Relaxed structures: Fe3Ir

Films of Fe3Ir with (100) faces were cut to different thicknesses. Each has the bulk's composition, and bare surfaces. Indices refer to the conventional cell of the ordered crystal (Pmmn). On the hexagonal axes of the simpler crystal in which Fe and Ir aren't told apart, (100) is of the type {0001}. The in-plane lattice was held at the bulk's, and all atoms relaxed.

Fe3Ir (Pmmn), spin-polarized, relaxed in r2SCAN (doubtful):
{"group": "Pmmn", "origin": 2, "cell": {"a": 4.432, "b": 5.011, "c": 4.67}, "sites": [["Fe", "2a", 0.25, 0.25, 0.1396], ["Fe", "4e", 0.25, 0.0026, 0.6474], ["Ir", "2b", 0.25, 0.75, 0.1545]]}

The (100) surface of Fe3Ir (Pmmn), 4.0 Å film, spin-polarized, relaxed in PBEsol:
8
Lattice="5.0292 0 0 0 4.3869 0 0 0 14.9964" pbc="T T F"
Fe 2.515 0.68 6.339
Ir 0 0.621 6.537
Fe 1.252 2.82 6.454
Fe 3.777 2.82 6.454
Fe 1.263 1.567 8.543
Fe 3.767 1.567 8.543
Ir 2.515 3.766 8.46
Fe 0 3.707 8.658

The (100) surface of Fe3Ir (Pmmn), 4.0 Å film, spin-polarized, relaxed in r2SCAN (doubtful):
8
Lattice="5.0106 0 0 0 4.6709 0 0 0 14.9964" pbc="T T F"
Fe 2.505 0.678 6.104
Fe 1.235 2.876 6.414
Fe 3.776 2.876 6.414
Ir 0 0.501 6.722
Ir 2.505 4.17 8.274
Fe 1.27 1.795 8.582
Fe 3.74 1.795 8.582
Fe 0 3.993 8.893

The (100) surface of Fe3Ir (Pmmn), 6.0 Å film, spin-polarized, relaxed in PBEsol (doubtful):
12
Lattice="5.0292 0 0 0 4.3869 0 0 0 16.9929" pbc="T T F"
Ir 0 0.7 6.492
Fe 2.515 0.773 6.451
Fe 1.251 2.899 6.471
Fe 3.779 2.899 6.471
Fe 1.243 1.488 8.496
Fe 3.786 1.488 8.496
Fe 0 3.635 8.496
Ir 2.515 3.678 8.496
Ir 0 0.7 10.501
Fe 2.515 0.773 10.541
Fe 1.251 2.899 10.522
Fe 3.779 2.899 10.522

The (100) surface of Fe3Ir (Pmmn), 6.0 Å film, spin-polarized, relaxed in r2SCAN (doubtful):
12
Lattice="5.0106 0 0 0 4.6709 0 0 0 16.9929" pbc="T T F"
Fe 2.505 0.696 6.28
Fe 1.27 3.045 6.284
Fe 3.741 3.045 6.284
Ir 0 0.736 6.367
Fe 1.255 1.695 8.496
Fe 3.756 1.695 8.496
Fe 0 3.992 8.496
Ir 2.505 4.013 8.496
Ir 0 0.736 10.626
Fe 2.505 0.696 10.713
Fe 1.27 3.045 10.708
Fe 3.741 3.045 10.708

The (100) surface of Fe3Ir (Pmmn), 8.0 Å film, spin-polarized, relaxed in PBEsol (doubtful):
16
Lattice="5.0292 0 0 0 4.3869 0 0 0 18.9893" pbc="T T F"
Ir 0 0.724 6.529
Fe 2.515 0.763 6.468
Fe 1.249 2.919 6.471
Fe 3.781 2.919 6.471
Fe 1.282 1.497 8.513
Fe 3.747 1.497 8.513
Fe 0 3.605 8.502
Ir 2.515 3.671 8.494
Ir 0 0.716 10.495
Fe 2.515 0.782 10.487
Fe 1.233 2.89 10.477
Fe 3.796 2.89 10.477
Fe 1.266 1.468 12.518
Fe 3.763 1.468 12.518
Fe 0 3.624 12.522
Ir 2.515 3.663 12.46

The (100) surface of Fe3Ir (Pmmn), 8.0 Å film, spin-polarized, relaxed in r2SCAN (doubtful):
16
Lattice="5.0106 0 0 0 4.6709 0 0 0 18.9893" pbc="T T F"
Fe 2.505 0.667 6.146
Fe 1.265 3.012 6.167
Fe 3.746 3.012 6.167
Ir 0 0.709 6.266
Ir 2.505 3.959 8.332
Fe 1.24 1.644 8.406
Fe 3.771 1.644 8.406
Fe 0 3.99 8.41
Fe 2.505 0.681 10.579
Fe 1.266 3.027 10.584
Fe 3.745 3.027 10.584
Ir 0 0.712 10.657
Ir 2.505 3.962 12.723
Fe 1.241 1.659 12.822
Fe 3.77 1.659 12.822
Fe 0 4.004 12.843
